Relaxed structures: Ti4CO2N

In Ti4CO2N, every Ti atom was replaced by Nb, Hf or Ta. Each began in the structure of Ti4CO2N, and the atoms and the lattice relaxed within its symmetry.

Ti4CO2N (P4/mmm), relaxed in r2SCAN (VASP):
{"group": "P4/mmm", "cell": {"a": 3.021, "c": 17.102}, "sites": [["C", "2g", 0, 0, 0.3744], ["N", "2g", 0, 0, 0.1245], ["O", "1c", 0.5, 0.5, 0], ["O", "1d", 0.5, 0.5, 0.5], ["O", "2h", 0.5, 0.5, 0.2482], ["Ti", "1a", 0, 0, 0], ["Ti", "1b", 0, 0, 0.5], ["Ti", "2g", 0, 0, 0.2502], ["Ti", "2h", 0.5, 0.5, 0.1238], ["Ti", "2h", 0.5, 0.5, 0.3744]]}

Ti4CO2N (P4/mmm), relaxed in PBEsol (VASP):
{"group": "P4/mmm", "cell": {"a": 2.996, "c": 16.958}, "sites": [["C", "2g", 0, 0, 0.3743], ["N", "2g", 0, 0, 0.1242], ["O", "1c", 0.5, 0.5, 0], ["O", "1d", 0.5, 0.5, 0.5], ["O", "2h", 0.5, 0.5, 0.2486], ["Ti", "1a", 0, 0, 0], ["Ti", "1b", 0, 0, 0.5], ["Ti", "2g", 0, 0, 0.2495], ["Ti", "2h", 0.5, 0.5, 0.1242], ["Ti", "2h", 0.5, 0.5, 0.3745]]}

Nb4CO2N (P4/mmm), unstable to distortion according to a learned potential, relaxed in PBEsol (VASP):
{"group": "P4/mmm", "cell": {"a": 3.044, "c": 19.346}, "sites": [["C", "2g", 0, 0, 0.381], ["N", "2g", 0, 0, 0.1202], ["Nb", "1a", 0, 0, 0], ["Nb", "1b", 0, 0, 0.5], ["Nb", "2g", 0, 0, 0.2723], ["Nb", "2h", 0.5, 0.5, 0.1141], ["Nb", "2h", 0.5, 0.5, 0.3854], ["O", "1c", 0.5, 0.5, 0], ["O", "1d", 0.5, 0.5, 0.5], ["O", "2h", 0.5, 0.5, 0.2215]]}

Hf4CO2N (P4/mmm), relaxed in PBEsol (VASP):
{"group": "P4/mmm", "cell": {"a": 3.195, "c": 18.03}, "sites": [["C", "2g", 0, 0, 0.3742], ["Hf", "1a", 0, 0, 0], ["Hf", "1b", 0, 0, 0.5], ["Hf", "2g", 0, 0, 0.2492], ["Hf", "2h", 0.5, 0.5, 0.1238], ["Hf", "2h", 0.5, 0.5, 0.3744], ["N", "2g", 0, 0, 0.1244], ["O", "1c", 0.5, 0.5, 0], ["O", "1d", 0.5, 0.5, 0.5], ["O", "2h", 0.5, 0.5, 0.2487]]}

Ta4CO2N (P4/mmm), unstable to distortion according to a learned potential, relaxed in PBEsol (VASP):
{"group": "P4/mmm", "cell": {"a": 2.964, "c": 20.619}, "sites": [["C", "2g", 0, 0, 0.3921], ["N", "2g", 0, 0, 0.1497], ["O", "1c", 0.5, 0.5, 0], ["O", "1d", 0.5, 0.5, 0.5], ["O", "2h", 0.5, 0.5, 0.2211], ["Ta", "1a", 0, 0, 0], ["Ta", "1b", 0, 0, 0.5], ["Ta", "2g", 0, 0, 0.2552], ["Ta", "2h", 0.5, 0.5, 0.1158], ["Ta", "2h", 0.5, 0.5, 0.3667]]}

Hf4CO2N (P4/mmm), held on the lattice of Ti4CO2N, relaxed in r2SCAN (VASP):
{"group": "P4/mmm", "cell": {"a": 3.022, "c": 17.102}, "sites": [["C", "2g", 0, 0, 0.3744], ["Hf", "1a", 0, 0, 0], ["Hf", "1b", 0, 0, 0.5], ["Hf", "2g", 0, 0, 0.2492], ["Hf", "2h", 0.5, 0.5, 0.1241], ["Hf", "2h", 0.5, 0.5, 0.3744], ["N", "2g", 0, 0, 0.1245], ["O", "1c", 0.5, 0.5, 0], ["O", "1d", 0.5, 0.5, 0.5], ["O", "2h", 0.5, 0.5, 0.2489]]}

Hf4CO2N (P4/mmm), held on the lattice of Ti4CO2N, relaxed in PBEsol (VASP):
{"group": "P4/mmm", "cell": {"a": 2.996, "c": 16.958}, "sites": [["C", "2g", 0, 0, 0.3742], ["Hf", "1a", 0, 0, 0], ["Hf", "1b", 0, 0, 0.5], ["Hf", "2g", 0, 0, 0.249], ["Hf", "2h", 0.5, 0.5, 0.1244], ["Hf", "2h", 0.5, 0.5, 0.3746], ["N", "2g", 0, 0, 0.1243], ["O", "1c", 0.5, 0.5, 0], ["O", "1d", 0.5, 0.5, 0.5], ["O", "2h", 0.5, 0.5, 0.2493]]}
